Relaxed structures from a DFT study of interstitial P in Sb2Te3 (R-3m)

They can include metastable forms and reference structures, such as a clean host or a free molecule. Learned potentials proposed many of the starting structures, and made any amorphous part.

A periodic cell (PSb20Te30, charge -3), relaxed in r2SCAN+rVV10:
51
Lattice="10.7161 -3.7122 0 -4.2864 2.4748 -10.3073 0 14.8487 0" pbc="T T T"
Te 4.296 9.909 -10.297
Te -4.277 17.278 -10.288
Sb -2.162 8.376 -8.593
Sb 2.256 1.412 -8.492
Sb 4.067 12.478 -8.468
Sb 0.019 4.848 -8.406
Sb 2.128 8.71 -8.361
Sb 6.47 1.14 -8.319
Sb 4.351 5.089 -8.314
Sb 6.667 8.708 -8.03
Sb -0.239 12.553 -7.977
Sb -2.188 15.744 -7.973
Te -0.034 7.324 -6.758
Te 4.232 0.112 -6.732
Te 6.43 3.691 -6.688
Te 2.2 3.831 -6.671
Te -2.138 10.492 -6.749
Te -2.143 3.745 -6.613
Te 2.07 11.168 -6.624
Te 5.966 11.535 -6.613
P -2.211 13.532 -6.637
Te 4.272 7.555 -6.522
Te 0.462 15.179 -6.549
Te 4.328 2.404 -3.754
Te 2.2 6.142 -3.799
Te 2.11 13.498 -3.809
Te 6.475 -1.212 -3.66
Te -0.018 2.483 -3.706
Te 8.585 2.482 -3.709
Te 6.465 6.208 -3.683
Te 4.34 9.836 -3.737
Te 0.007 9.915 -3.699
Te 8.588 10 -3.512
Sb 2.126 1.2 -2.149
Sb 0.047 4.987 -2.061
Sb 4.255 12.367 -2.058
Sb 8.581 4.921 -2.033
Sb 4.285 4.983 -2.012
Sb 2.169 8.695 -2.05
Sb 6.381 1.189 -1.947
Sb 6.455 8.645 -1.894
Sb 0.04 12.371 -1.902
Sb 8.576 -2.447 -1.802
Te 2.177 3.509 -0.213
Te 4.214 -0.071 -0.088
Te 0.062 7.441 -0.08
Te 2.156 11.067 -0.145
Te 6.291 11.244 -0.09
Te 8.685 0.178 -0.004
Te 6.432 3.754 -0.01
Te 4.277 7.423 -0.036

A periodic cell (PSb20Te30, charge -1), relaxed in r2SCAN+rVV10:
51
Lattice="10.7161 -3.7122 0 -4.2864 2.4748 -10.3073 0 14.8487 0" pbc="T T T"
Te 4.313 2.558 -10.278
Sb -0.006 4.886 -8.382
Sb 6.319 8.64 -8.401
Sb 2.073 8.671 -8.364
Sb -0.222 12.27 -8.388
Sb 4.151 12.39 -8.384
Sb -2.293 15.926 -8.415
Sb 6.497 1.18 -8.347
Sb 2.255 1.272 -8.343
Sb 4.298 5.004 -8.33
Sb -2.198 8.555 -8.329
P -1.224 14.146 -6.852
Te 4.363 0.033 -6.666
Te -2.127 3.626 -6.673
Te 2.205 3.786 -6.691
Te -2.242 10.98 -6.699
Te 2.029 11.181 -6.67
Te 6.264 11.204 -6.711
Te 6.409 3.717 -6.612
Te -0.045 7.407 -6.645
Te 4.222 7.513 -6.607
Te 0.74 0.427 -6.021
Te 6.381 -1.29 -3.684
Te 4.285 2.392 -3.739
Te 8.577 2.424 -3.682
Te 2.144 6.113 -3.739
Te 6.437 6.155 -3.744
Te -0.028 9.889 -3.733
Te 4.286 9.861 -3.743
Te 8.554 9.935 -3.65
Te -0.018 2.605 -3.577
Te 2.212 13.507 -3.636
Sb 2.097 8.603 -2.083
Sb 2.145 1.226 -1.963
Sb 6.363 1.179 -2.014
Sb 4.28 4.937 -2.02
Sb 8.543 4.925 -2.014
Sb 6.36 8.651 -2.023
Sb -0.048 12.375 -2.003
Sb 8.51 -2.475 -1.876
Sb -0.063 4.96 -1.926
Sb 4.264 12.317 -1.942
Te 2.174 3.656 -0.052
Te 4.257 7.336 -0.131
Te 2.073 11.065 -0.116
Te 10.631 11.154 -0.062
Te 4.27 -0.067 -0.005
Te 6.426 3.706 -0.025
Te 8.527 7.431 -0.012
Te -0.001 7.499 -0.005
Te 6.366 11.145 0.001

A periodic cell (PSb20Te30, charge +1), relaxed in r2SCAN+rVV10:
51
Lattice="10.7161 -3.7122 0 -4.2864 2.4748 -10.3073 0 14.8487 0" pbc="T T T"
Te 4.273 2.413 -10.279
Te -0.007 2.46 -10.305
Te -2.085 6.16 -10.293
Te 4.284 9.92 -10.303
Sb 1.893 0.964 -8.657
Sb 4.24 12.298 -8.479
Sb 4.377 4.969 -8.443
Sb 2.156 8.643 -8.37
Sb -2.136 8.663 -8.388
Sb 6.43 8.688 -8.359
Sb -0.082 12.235 -8.359
Sb -2.276 16.086 -8.412
Sb 6.455 1.277 -8.334
Sb -0.011 4.995 -8.316
Te -0.162 14.714 -6.761
Te -2.128 3.708 -6.65
Te 6.469 3.746 -6.659
Te 4.336 7.457 -6.701
Te 2.104 11.129 -6.69
Te 6.321 11.219 -6.667
Te -0.014 7.456 -6.647
Te -2.169 11.133 -6.628
Te 4.364 0.147 -6.511
Te 2.324 4.239 -6.4
P 2.303 1.714 -6.234
Te 6.45 6.001 -3.859
Te 4.283 9.855 -3.787
Te 8.606 9.857 -3.836
Te 6.47 -1.259 -3.742
Te 8.629 2.414 -3.68
Te 0.046 2.507 -3.682
Te 0.045 9.889 -3.697
Te 2.132 13.605 -3.749
Te 4.33 2.462 -3.59
Te 2.179 6.253 -3.576
Sb 6.432 8.613 -2.186
Sb 8.506 -2.551 -2.073
Sb 8.546 4.916 -2.119
Sb 4.256 12.334 -2.106
Sb 2.1 1.26 -2.025
Sb 4.316 4.96 -1.955
Sb 2.146 8.687 -1.957
Sb 0.016 12.387 -2.026
Sb 6.438 1.203 -1.933
Sb -0.025 4.941 -1.921
Te 6.416 10.907 -0.302
Te 2.138 11.2 -0.069
Te 10.676 -3.689 -0.024
Te 6.466 3.683 -0.024
Te 4.341 7.388 -0.047
Te 0.034 7.49 -0.01

A periodic cell (PSb20Te30, charge +1, atomic moments summing to 1 μB), relaxed in r2SCAN+rVV10:
51
Lattice="10.7161 -3.7122 0 -4.2864 2.4748 -10.3073 0 14.8487 0" pbc="T T T"
Te -4.27 2.504 -10.275
Te 4.305 2.611 -10.296
Te 2.141 13.673 -10.288
Sb 6.404 8.62 -8.481
Sb 0.012 4.949 -8.369
Sb -2.195 8.48 -8.353
Sb 2.153 8.666 -8.357
Sb 0.073 12.294 -8.395
Sb 4.227 12.429 -8.381
Sb -2.138 16.157 -8.409
Sb 6.416 1.218 -8.29
Sb 2.167 1.291 -8.302
Sb 4.262 5.026 -8.252
Te -2.16 11.011 -6.753
Te -0.033 7.438 -6.651
Te 2.171 11.165 -6.652
Te 6.393 11.165 -6.69
Te 4.254 0.036 -6.621
Te -2.15 3.738 -6.648
Te 6.383 3.74 -6.584
Te 2.111 3.769 -6.608
Te 4.274 7.498 -6.625
Te -0.02 14.832 -6.631
P -2.211 13.553 -5.673
Te 4.302 2.407 -3.771
Te 2.158 6.161 -3.754
Te 6.48 -1.21 -3.657
Te -0.007 2.456 -3.732
Te 8.604 2.488 -3.737
Te 6.423 6.193 -3.693
Te 4.313 9.847 -3.712
Te 0.035 9.922 -3.691
Te 2.205 13.54 -3.706
Te 8.629 9.946 -3.27
Sb 0.006 4.944 -2.068
Sb 2.144 1.232 -2.033
Sb 6.422 1.305 -2.014
Sb 4.246 4.895 -2.042
Sb 8.572 4.966 -1.989
Sb 2.123 8.613 -2.026
Sb 4.332 12.361 -1.999
Sb 6.244 8.551 -1.897
Sb 0.236 12.267 -1.875
Sb 8.553 -2.185 -1.813
Te 2.137 3.644 -0.093
Te -0.004 7.409 -0.054
Te 4.311 0.007 -0.035
Te 6.435 3.748 -0.017
Te 4.229 7.342 -0.036
Te 8.566 7.445 -0.017
Te 2.232 11.091 -0.014

A periodic cell (PSb20Te30, charge -2, atomic moments summing to 0.7 μB), relaxed in r2SCAN+rVV10:
51
Lattice="10.7161 -3.7122 0 -4.2864 2.4748 -10.3073 0 14.8487 0" pbc="T T T"
Te 4.392 2.658 -10.306
Te 2.153 6.237 -10.306
Te 4.284 9.932 -10.289
Te -4.275 17.281 -10.28
Sb -2.169 8.362 -8.594
Sb 2.245 1.407 -8.474
Sb 0.015 4.84 -8.407
Sb 4.074 12.482 -8.431
Sb 6.461 1.143 -8.301
Sb 4.349 5.083 -8.302
Sb 2.122 8.715 -8.339
Sb 6.656 8.699 -8.037
Sb -0.225 12.508 -8.03
Sb -2.191 15.74 -7.996
Te -0.046 7.324 -6.758
Te -2.152 10.499 -6.752
Te 4.23 0.127 -6.704
Te 6.434 3.695 -6.679
Te 2.189 3.838 -6.656
P -2.15 13.495 -6.653
Te -2.146 3.745 -6.616
Te 2.05 11.191 -6.588
Te 5.985 11.506 -6.598
Te 4.279 7.562 -6.509
Te 0.427 15.166 -6.543
Te 4.33 2.42 -3.756
Te 2.214 6.143 -3.805
Te 4.332 9.818 -3.768
Te 2.107 13.503 -3.825
Te 6.471 -1.209 -3.655
Te -0.024 2.492 -3.723
Te 8.584 2.487 -3.705
Te 6.477 6.201 -3.687
Te 0.007 9.914 -3.708
Te 8.574 10.023 -3.518
Sb 2.132 1.201 -2.171
Sb 0.048 4.98 -2.077
Sb 2.168 8.694 -2.057
Sb 4.262 12.358 -2.083
Sb 8.596 4.929 -2.029
Sb 4.297 4.984 -2.006
Sb 6.381 1.194 -1.94
Sb 6.466 8.648 -1.908
Sb 0.037 12.381 -1.911
Sb 8.58 -2.444 -1.79
Te 2.175 3.51 -0.206
Te 2.146 11.066 -0.156
Te 4.223 -0.072 -0.097
Te 0.057 7.44 -0.072
Te 6.307 11.259 -0.089
Te 4.275 7.416 -0.038

A periodic cell (PSb20Te30, atomic moments summing to 0.6 μB), relaxed in r2SCAN+rVV10:
51
Lattice="10.7161 -3.7122 0 -4.2864 2.4748 -10.3073 0 14.8487 0" pbc="T T T"
Te 4.32 2.559 -10.295
Te 4.228 9.905 -10.305
Te 2.085 13.636 -10.287
Sb 2.265 1.308 -8.376
Sb -0.02 4.873 -8.388
Sb 4.292 4.999 -8.354
Sb -2.206 8.532 -8.374
Sb 2.061 8.645 -8.369
Sb 6.33 8.65 -8.369
Sb -0.195 12.244 -8.389
Sb 4.172 12.387 -8.368
Sb -2.272 15.915 -8.399
Sb 6.494 1.174 -8.341
P -1.182 14.134 -6.806
Te 4.348 0.044 -6.663
Te -2.132 3.639 -6.664
Te 2.19 3.814 -6.694
Te -0.083 7.389 -6.668
Te -2.221 10.947 -6.722
Te 2.012 11.179 -6.668
Te 6.275 11.193 -6.679
Te 6.396 3.719 -6.638
Te 4.212 7.491 -6.621
Te 0.765 0.444 -6.011
Te 4.292 9.861 -3.756
Te 6.39 -1.296 -3.681
Te 4.286 2.401 -3.744
Te 8.564 2.459 -3.686
Te 2.127 6.153 -3.732
Te 6.441 6.196 -3.712
Te -0.025 9.899 -3.71
Te 2.194 13.485 -3.655
Te -0.041 2.583 -3.597
Te 8.558 9.916 -3.643
Sb 2.108 8.626 -2.074
Sb 2.146 1.215 -1.986
Sb 6.373 1.178 -2.016
Sb 4.27 4.921 -2.034
Sb 8.543 4.932 -1.99
Sb -0.055 4.981 -1.96
Sb 6.374 8.663 -2.005
Sb 4.263 12.312 -1.967
Sb -0.044 12.367 -1.976
Sb 8.513 -2.474 -1.872
Te 2.161 3.652 -0.079
Te 4.251 7.338 -0.099
Te 2.075 11.069 -0.088
Te 4.264 -0.067 -0.019
Te 6.409 3.713 -0.032
Te -0.007 7.493 -0.024
Te 10.646 11.141 -0.037

A periodic cell (PSb20Te30, charge +1), relaxed in r2SCAN+rVV10:
51
Lattice="10.7161 -3.7122 0 -4.2864 2.4748 -10.3073 0 14.8487 0" pbc="T T T"
Te -2.105 6.191 -10.261
Te 2.16 6.108 -10.243
Sb -0.032 4.757 -8.47
Sb 4.198 4.98 -8.463
Sb 6.469 1.185 -8.395
Sb 6.33 8.795 -8.435
Sb 4.206 12.397 -8.379
Sb -0.02 12.457 -8.409
Sb -2.2 16.031 -8.386
Sb 2.152 1.184 -8.345
Sb 2.142 8.693 -8.324
Sb -2.234 8.963 -8.347
Te 4.263 -0.01 -6.651
Te -2.179 3.627 -6.697
Te 2.163 3.62 -6.704
Te 4.257 7.438 -6.7
Te 6.325 11.191 -6.663
Te -2.324 11.407 -6.709
Te -0.044 14.878 -6.661
Te 6.582 3.664 -6.621
Te 2.032 11.162 -6.648
Te 0.41 6.933 -6.411
P -1.654 8.204 -5.923
Te -0.075 9.817 -3.775
Te 4.251 9.849 -3.802
Te 6.409 -1.26 -3.735
Te 0.011 2.494 -3.677
Te 4.311 2.472 -3.671
Te 6.406 6.19 -3.705
Te 8.569 9.891 -3.748
Te 2.112 13.62 -3.735
Te 8.565 2.371 -3.583
Te 2.235 6.086 -3.628
Sb 4.233 12.324 -2.121
Sb -0.02 12.421 -2.071
Sb 8.542 -2.465 -2.044
Sb 6.381 1.173 -1.952
Sb 2.144 1.302 -1.977
Sb 8.546 4.95 -1.987
Sb 4.303 4.985 -1.982
Sb 2.133 8.661 -2.039
Sb 6.375 8.684 -2.037
Sb -0.022 4.92 -1.916
Te 4.234 -0.113 -0.052
Te 10.629 3.784 -0.07
Te 2.089 11.119 -0.074
Te 6.39 11.135 -0.067
Te 8.563 -0.04 -0.041
Te 4.282 7.464 -0.048
Te 8.435 7.452 -0.048
Te 10.667 11.102 -0.041

A periodic cell (PSb20Te30, charge +1), relaxed in r2SCAN+rVV10:
51
Lattice="10.7161 -3.7122 0 -4.2864 2.4748 -10.3073 0 14.8487 0" pbc="T T T"
Te 4.27 2.582 -10.286
Sb 6.451 8.706 -8.574
Sb 4.222 12.485 -8.519
Sb -0.049 5.02 -8.371
Sb -2.175 8.683 -8.354
Sb -2.158 16.122 -8.392
Sb 2.111 1.311 -8.3
Sb 6.42 1.292 -8.323
Sb 4.172 5.003 -8.321
Sb 2.123 8.691 -8.345
Sb 0.036 12.42 -8.323
P 6.326 11.167 -7.542
Te -2.199 11.224 -6.75
Te 4.285 0.03 -6.663
Te 4.313 7.574 -6.699
Te 2.128 11.215 -6.694
Te -2.183 3.754 -6.645
Te 2.071 3.807 -6.594
Te 6.373 3.822 -6.65
Te -0.068 7.535 -6.638
Te -0.038 14.908 -6.611
Te 6.406 10.466 -5.178
Te 0.013 2.441 -3.784
Te 4.321 2.486 -3.762
Te 8.588 2.455 -3.812
Te 2.128 6.163 -3.786
Te 6.488 -1.165 -3.678
Te 6.4 6.279 -3.729
Te -0.016 9.89 -3.719
Te 2.151 13.634 -3.689
Te 4.041 9.948 -3.647
Te 8.791 9.937 -3.482
Sb -0.035 4.93 -2.103
Sb 4.265 4.977 -2.056
Sb 8.505 4.972 -2.115
Sb 2.142 1.297 -2.044
Sb 6.435 1.314 -2.021
Sb 4.295 12.503 -2.001
Sb 8.591 -2.352 -1.945
Sb 1.953 8.516 -1.934
Sb 6.389 8.66 -1.873
Sb 0.158 12.32 -1.903
Te 10.62 3.648 -0.132
Te 2.128 3.756 -0.054
Te 8.504 7.444 -0.134
Te 4.249 7.465 -0.06
Te 2.227 11.118 -0.077
Te 0.051 0.05 -0.025
Te 4.311 0.106 -0.034
Te 6.399 3.767 -0.019
Te 6.374 11.247 -0.041

A periodic cell (PSb20Te30, charge +1, atomic moments summing to 1.2 μB), relaxed in r2SCAN+rVV10:
51
Lattice="10.7161 -3.7122 0 -4.2864 2.4748 -10.3073 0 14.8487 0" pbc="T T T"
Te -2.173 6.202 -10.284
Sb -0.012 4.789 -8.527
Sb 2.122 1.165 -8.407
Sb 6.388 1.219 -8.394
Sb 4.184 4.933 -8.426
Sb 2.202 8.709 -8.398
Sb 6.376 8.771 -8.418
Sb -0.039 12.417 -8.376
Sb 4.231 12.402 -8.352
Sb -2.201 16.089 -8.32
Sb -2.34 8.806 -8.161
Te 2.11 3.595 -6.743
Te -2.182 3.759 -6.683
Te 6.255 3.758 -6.675
Te 4.294 7.463 -6.702
Te -2.315 11.342 -6.655
Te -0.047 14.877 -6.651
Te 4.222 0.02 -6.649
Te 2.066 11.158 -6.647
Te 6.349 11.197 -6.633
Te 0.633 6.934 -6.508
P -1.383 8.095 -5.836
Te 6.414 -1.275 -3.777
Te 4.263 9.83 -3.783
Te 2.126 13.607 -3.75
Te 8.579 2.442 -3.683
Te -0.014 2.488 -3.703
Te 4.262 2.481 -3.691
Te 6.392 6.135 -3.71
Te -0.059 9.874 -3.741
Te 8.571 9.873 -3.741
Te 2.208 6.142 -3.589
Sb 8.544 -2.487 -2.055
Sb 4.268 12.32 -2.114
Sb 6.374 1.2 -2.028
Sb 2.124 1.271 -2.021
Sb 8.555 4.948 -1.975
Sb 6.375 8.631 -2.044
Sb 2.149 8.667 -1.972
Sb 0.012 12.409 -2.048
Sb -0.008 4.935 -1.947
Sb 4.286 4.965 -1.916
Te 4.247 -0.096 -0.101
Te 8.516 7.471 -0.059
Te 6.376 11.089 -0.072
Te 8.518 -0.026 -0.048
Te 6.392 3.663 -0.039
Te 10.657 3.752 -0.032
Te 4.223 7.438 -0.02
Te 10.669 11.148 -0.025
Te 2.121 11.178 -0.037

A periodic cell (PSb20Te30, atomic moments summing to 0.5 μB), relaxed in r2SCAN+rVV10:
51
Lattice="10.7161 -3.7122 0 -4.2864 2.4748 -10.3073 0 14.8487 0" pbc="T T T"
Te 4.326 2.526 -10.26
Te 2.188 6.148 -10.256
Te -2.135 6.154 -10.278
Te 0.054 9.864 -10.275
Te 4.298 9.957 -10.275
Te 2.176 13.656 -10.289
Te 6.453 -1.13 -10.239
Sb -2.156 8.669 -8.353
Sb 6.412 8.683 -8.416
Sb 0.005 12.404 -8.386
Sb 2.162 1.277 -8.268
Sb -0.024 4.923 -8.307
Sb 4.339 4.996 -8.301
Sb 2.129 8.675 -8.334
Sb 4.298 12.438 -8.314
Sb -2.147 16.066 -8.315
Sb 6.437 1.303 -8.227
Te -2.215 11.201 -6.748
Te 4.282 0.046 -6.561
Te -2.141 3.724 -6.59
Te 2.143 3.75 -6.595
Te 0.026 7.404 -6.627
Te 4.325 7.472 -6.636
Te 2.133 11.195 -6.631
Te 6.429 11.158 -6.63
Te -0.006 14.86 -6.627
Te 6.452 3.774 -6.548
P 1.34 9.233 -4.449
Te -0.677 10.393 -3.822
Te 6.486 -1.235 -3.697
Te 4.351 2.425 -3.68
Te 0.046 2.467 -3.68
Te 8.638 2.482 -3.656
Te 2.288 6.027 -3.651
Te 4.452 9.852 -3.653
Te 2.154 13.585 -3.658
Te 6.388 6.15 -3.612
Te 8.579 10.023 -3.582
Sb 2.286 8.58 -2.131
Sb 2.174 1.241 -1.99
Sb 4.294 12.41 -1.973
Sb 8.577 -2.376 -1.943
Sb 6.456 1.228 -1.95
Sb 0.013 4.947 -1.938
Sb 4.3 4.873 -1.904
Sb 8.475 4.938 -1.92
Sb 6.485 8.705 -1.877
Sb -0.039 12.551 -1.802
Te 4.321 -0.018 -0.023
Te 0.046 7.428 -0.004
Te 2.16 11.139 -0.042

A periodic cell (PSb20Te30, atomic moments summing to 0.5 μB), relaxed in r2SCAN+rVV10:
51
Lattice="10.7161 -3.7122 0 -4.2864 2.4748 -10.3073 0 14.8487 0" pbc="T T T"
Te 4.239 2.541 -10.252
Te 6.393 6.197 -10.306
Sb -2.119 8.482 -8.6
Sb 2.138 1.255 -8.361
Sb 0.009 4.877 -8.373
Sb 2.104 8.622 -8.436
Sb 0.145 12.404 -8.389
Sb 4.287 12.448 -8.432
Sb -2.118 16.1 -8.371
Sb 6.4 1.26 -8.297
Sb 4.277 4.924 -8.342
Sb 6.274 8.77 -7.915
Te -0.027 7.338 -6.759
Te 6.416 3.78 -6.656
Te 2.195 11.204 -6.696
Te 4.246 0.067 -6.631
Te -2.18 3.729 -6.64
Te 2.083 3.727 -6.615
Te 4.05 7.485 -6.577
Te -1.416 10.615 -6.554
Te 6.268 11.365 -6.582
Te -0.04 14.845 -6.647
P 7.4 8.113 -5.712
Te 4.299 2.447 -3.787
Te 2.148 13.539 -3.751
Te 6.444 -1.235 -3.686
Te 0.015 2.471 -3.745
Te 8.581 2.472 -3.698
Te 2.126 6.173 -3.69
Te 6.408 6.154 -3.71
Te 4.263 9.863 -3.655
Te 0.079 9.875 -3.556
Te 8.562 9.996 -3.632
Sb 2.143 1.184 -2.145
Sb 8.64 -2.409 -1.983
Sb 6.414 1.217 -2.048
Sb 4.268 4.9 -2.026
Sb 8.576 4.925 -1.978
Sb 0.019 5.007 -1.977
Sb 6.472 8.678 -1.952
Sb 4.229 12.335 -1.975
Sb 2.165 8.653 -1.895
Sb 0.048 12.37 -1.879
Te 2.103 3.603 -0.098
Te 4.286 7.377 -0.051
Te 6.426 11.191 -0.052
Te 4.251 -0.039 -0.027
Te 0.027 0.059 -0.015
Te 6.386 3.708 -0.02
Te 8.565 7.456 -0.017
Te 2.098 11.133 -0.004

A periodic cell (PSb20Te30, charge -1), relaxed in r2SCAN+rVV10:
51
Lattice="10.7161 -3.7122 0 -4.2864 2.4748 -10.3073 0 14.8487 0" pbc="T T T"
Te 0.002 2.516 -10.277
Te 2.131 6.261 -10.257
Te 4.294 2.571 -10.244
Te 0.018 9.85 -10.25
Te -2.077 13.534 -10.233
Te 2.136 13.673 -10.209
Sb -2.164 8.622 -8.473
Sb 6.352 8.645 -8.363
Sb 4.282 12.388 -8.364
Sb -2.165 16.114 -8.368
Sb 2.134 1.331 -8.311
Sb 6.402 1.266 -8.287
Sb 4.264 4.942 -8.296
Sb 2.149 8.673 -8.272
Sb -0.018 12.33 -8.297
Sb -0.003 4.998 -8.244
Te -2.217 10.972 -6.741
Te 6.391 11.127 -6.684
Te 0.009 14.946 -6.693
Te 4.255 0.02 -6.612
Te -2.171 3.743 -6.597
Te 6.398 3.739 -6.621
Te -0.05 7.482 -6.604
Te 4.268 7.461 -6.566
Te 2.138 11.178 -6.603
Te 2.112 3.784 -6.53
Te -1.256 13.017 -4.213
Te -0.023 2.342 -3.727
Te 4.315 2.455 -3.706
Te 8.587 2.456 -3.697
Te 2.162 6.123 -3.705
Te 6.47 6.26 -3.664
Te 6.374 -1.096 -3.574
Te 0.105 9.787 -3.581
Te 4.143 9.876 -3.612
P 7.506 10.573 -3.572
Te 2.235 13.534 -3.594
Sb 2.1 1.246 -2.003
Sb -0.016 4.876 -2.024
Sb 4.306 4.972 -1.998
Sb 8.537 4.979 -1.978
Sb 6.33 8.873 -2.005
Sb 8.405 -2.427 -1.935
Sb 6.405 1.344 -1.933
Sb 2.117 8.546 -1.908
Sb 4.279 12.431 -1.86
Sb 0.13 12.269 -1.831
Te 2.153 3.646 -0.058
Te 10.668 3.636 -0.025
Te 8.556 7.435 -0.004
Te 10.684 11.132 -0.025

A periodic cell (PSb20Te30, charge -1), relaxed in r2SCAN+rVV10:
51
Lattice="10.7161 -3.7122 0 -4.2864 2.4748 -10.3073 0 14.8487 0" pbc="T T T"
Te 2.168 6.132 -10.306
Te 0.028 9.958 -10.279
Te -2.169 13.687 -10.283
Sb 2.174 1.049 -8.465
Sb 6.445 1.102 -8.471
Sb -0.119 5.012 -8.467
Sb 4.299 12.217 -8.457
Sb -2.167 8.715 -8.448
Sb 2.212 8.589 -8.313
Sb 6.38 8.616 -8.295
Sb -0.018 12.387 -8.3
Sb -2.157 16.058 -8.317
Sb 4.291 4.46 -8.213
Te 4.278 -0.203 -6.817
P 3.098 2.744 -6.72
Te 6.591 3.645 -6.692
Te -2.22 3.732 -6.709
Te 4.288 7.388 -6.66
Te -0.105 7.519 -6.733
Te 2.12 11.146 -6.646
Te -2.178 11.169 -6.613
Te 6.367 11.154 -6.625
Te -0.026 14.949 -6.592
Te 1.546 4.583 -6.172
Te 8.579 9.786 -3.858
Te 6.419 6.069 -3.792
Te 2.152 13.564 -3.777
Te 6.411 -1.258 -3.742
Te 0.007 2.435 -3.744
Te 8.59 2.383 -3.725
Te 0.036 9.807 -3.718
Te 4.269 9.83 -3.716
Te 4.323 2.511 -3.623
Te 2.191 6.346 -3.468
Sb 8.584 -2.577 -2.132
Sb 8.544 4.898 -2.098
Sb 6.437 8.615 -2.099
Sb -0.008 12.281 -2.104
Sb 4.284 12.295 -2.062
Sb 2.132 1.188 -2.048
Sb 0.001 4.978 -1.996
Sb 6.41 1.196 -1.945
Sb 4.385 4.92 -1.875
Sb 2.12 8.686 -1.769
Te 6.431 10.984 -0.182
Te 8.551 -0.149 -0.112
Te 2.085 3.731 -0.083
Te 8.576 7.308 -0.113
Te -0.019 14.797 -0.093
Te 4.276 -0.016 -0.035
Te 10.628 3.706 -0.018

A periodic cell (PSb20Te30, charge +1), relaxed in r2SCAN+rVV10:
51
Lattice="10.7161 -3.7122 0 -4.2864 2.4748 -10.3073 0 14.8487 0" pbc="T T T"
Te 4.344 2.515 -10.253
Te -2.121 6.153 -10.254
Te -4.22 9.912 -10.283
Te 4.295 9.981 -10.271
Te 2.186 13.643 -10.291
Te 6.456 -1.106 -10.216
Te 2.177 6.158 -10.244
Sb -2.19 8.701 -8.356
Sb 6.409 8.679 -8.411
Sb -0.034 12.422 -8.373
Sb 2.163 1.236 -8.272
Sb -0.031 4.861 -8.269
Sb 4.345 4.992 -8.313
Sb 2.132 8.682 -8.344
Sb 4.309 12.429 -8.283
Sb -2.157 16.039 -8.327
Sb 6.451 1.337 -8.179
Te 4.304 7.487 -6.657
Te -2.231 11.216 -6.735
Te 4.287 0.031 -6.554
Te -2.133 3.705 -6.58
Te 2.151 3.705 -6.603
Te 0.066 7.413 -6.574
Te 2.145 11.181 -6.563
Te 6.433 11.172 -6.615
Te -0.015 14.849 -6.626
Te 6.452 3.81 -6.522
P 1.168 9.238 -4.72
Te -0.702 10.443 -3.789
Te 6.5 -1.207 -3.678
Te 4.376 2.424 -3.662
Te 0.059 2.477 -3.651
Te 2.309 5.954 -3.736
Te 4.492 9.86 -3.716
Te 8.662 2.473 -3.634
Te 6.405 6.135 -3.598
Te 8.607 10.017 -3.552
Te 2.147 13.61 -3.634
Sb 2.271 8.546 -2.397
Sb 2.198 1.255 -1.972
Sb 4.306 12.395 -1.986
Sb 8.572 -2.373 -1.934
Sb 6.469 1.24 -1.925
Sb 0.025 4.925 -1.921
Sb 4.301 4.892 -1.891
Sb 8.468 4.915 -1.887
Sb 6.457 8.687 -1.865
Sb -0.018 12.599 -1.74
Te 4.337 -0.029 -0.006
Te 4.262 7.427 -0.04
Te 2.192 11.13 -0.016

A periodic cell (PSb20Te30, charge +1, atomic moments summing to 1.2 μB), relaxed in r2SCAN+rVV10:
51
Lattice="10.7161 -3.7122 0 -4.2864 2.4748 -10.3073 0 14.8487 0" pbc="T T T"
Te 0.036 2.469 -10.303
Te 4.33 2.536 -10.262
Te -2.139 6.155 -10.289
Te 2.176 6.152 -10.273
Te -4.236 9.912 -10.3
Te 4.297 9.971 -10.279
Te 2.181 13.653 -10.281
Te 6.448 -1.112 -10.205
Sb -2.181 8.692 -8.365
Sb 2.132 8.679 -8.368
Sb 6.404 8.674 -8.409
Sb -0.005 12.399 -8.38
Sb 2.156 1.258 -8.252
Sb -0.035 4.924 -8.274
Sb 4.334 4.995 -8.294
Sb 4.325 12.43 -8.289
Sb -2.142 16.059 -8.322
Sb 6.437 1.314 -8.177
Te -2.227 11.2 -6.742
Te -2.139 3.738 -6.564
Te 2.125 3.754 -6.592
Te 0.046 7.462 -6.572
Te 4.294 7.493 -6.633
Te 6.44 11.148 -6.629
Te 2.12 11.168 -6.634
Te -0.001 14.844 -6.621
Te 4.284 0.052 -6.529
Te 6.435 3.819 -6.526
P 1.275 9.218 -4.559
Te -0.669 10.436 -3.791
Te 6.474 -1.246 -3.68
Te 4.348 2.422 -3.688
Te 0.03 2.468 -3.668
Te 8.636 2.466 -3.677
Te 2.306 5.955 -3.712
Te 4.465 9.871 -3.671
Te 6.397 6.167 -3.626
Te 8.592 10.028 -3.577
Te 2.158 13.577 -3.642
Sb 2.326 8.497 -2.275
Sb 2.182 1.249 -1.998
Sb 6.476 1.224 -1.974
Sb 8.572 -2.383 -1.929
Sb 0.012 4.916 -1.926
Sb 4.323 4.852 -1.906
Sb 8.479 4.92 -1.938
Sb 6.506 8.701 -1.895
Sb 4.301 12.414 -1.931
Sb 0.004 12.568 -1.763
Te 4.302 7.407 -0.007
Te 2.157 11.147 -0.03
